RuOsPO5 (C2/c)

RuOsPO5 was modelled from Fe2PO5 (C2/c) by replacing Fe by Os, then replacing 50% of the Os by Ru in an ordered pattern.

We optimised the atoms and lattice with plane-wave r2SCAN in VASP, keeping the symmetry. We then ran the hybrid HSE06 (VASP) on the result. For comparison we relaxed it with PBEsol (VASP) and the machine-learned potential MACE-MPA-0.

Computing times, on virtual CPUs of a shared Intel Xeon server
Method | k-points | One run
r2SCAN (VASP) | 6×6×6 | not given
r2SCAN (GPAW) | 6×6×6 | 11 min on 8 CPUs
PBEsol (VASP) | 6×6×6 | not given
HSE06 (VASP) | 6×6×6 | not given
MACE-MPA-0 | n/a | under 1 s on 1 CPU
PBEsol+DMFT (w2dynamics) | 6×6×6 | not given
One run is the wall time to compute the 16-atom cell from scratch, at fixed geometry with those k-points, plus any analysis of its bands, orbitals and charges, which differs between methods. HSE06 (VASP) takes its exact exchange from every second k-point along each axis. DMFT's k-points and times are for primitive cells, which can have fewer atoms, and one run covers its bands and all the iterations of its loop.

The formation energy's elemental references include orthorhombic P. HSE06 tends to make a metal's bands too wide and its moments too large, so a GGA is often nearer to measurement. The density of states is a broadened average over interpolated bands, and can be 20% or more from the value at the Fermi level itself.

Property | r2SCAN | HSE06 | PBEsol | MACE-MPA-0
Formation energy (eV/atom) | −1.275 | n/a | −1.115 | −1.201
Volume per atom (Å³) | 11.58 | n/a | 11.42 | 11.45
Bulk modulus (GPa) | n/a | n/a | n/a | 115
Density of states within 0.4 eV of E_F (states/eV per atom) | 0.14 | 0.05 | 0.19 | n/a

It has no band gap in r2SCAN, and the states at the Fermi level are mainly Os d and Ru d. It has none in HSE06 either. Dynamical mean-field theory (PBEsol+DMFT in w2dynamics; U = 4.8 eV and J = 0.62 eV on Ru d; a static U of 8 eV on O p and 2 eV on P p) describes the paramagnet at 600 K. Such results depend on U and J, and some true Mott insulators stay metals. The paramagnet is a Fermi liquid. It has a mass enhancement of 1.0 and no large unscreened d moment.

At 0 K, MACE-MPA-0 finds no imaginary vibration in a supercell of 64 atoms. Its r2SCAN energy of mixing from Os2PO5 and Ru2PO5 in the I41/amd structure is −5 meV/atom.

data_RuOsPO5
_symmetry_space_group_name_H-M 'C2/c'
_symmetry_Int_Tables_number 15
_cell_length_a 7.646
_cell_length_b 7.646
_cell_length_c 7.39
_cell_angle_alpha 90
_cell_angle_beta 120.92
_cell_angle_gamma 90
loop_
_atom_site_label
_atom_site_fract_x
_atom_site_fract_y
_atom_site_fract_z
O1 0 0.1236 0.25
O2 0.3161 0.0032 0.1277
O3 0.0459 0.7412 0.1118
P1 0 0.6236 0.25
Ru1 0.25 0.75 0
Os1 0 0 0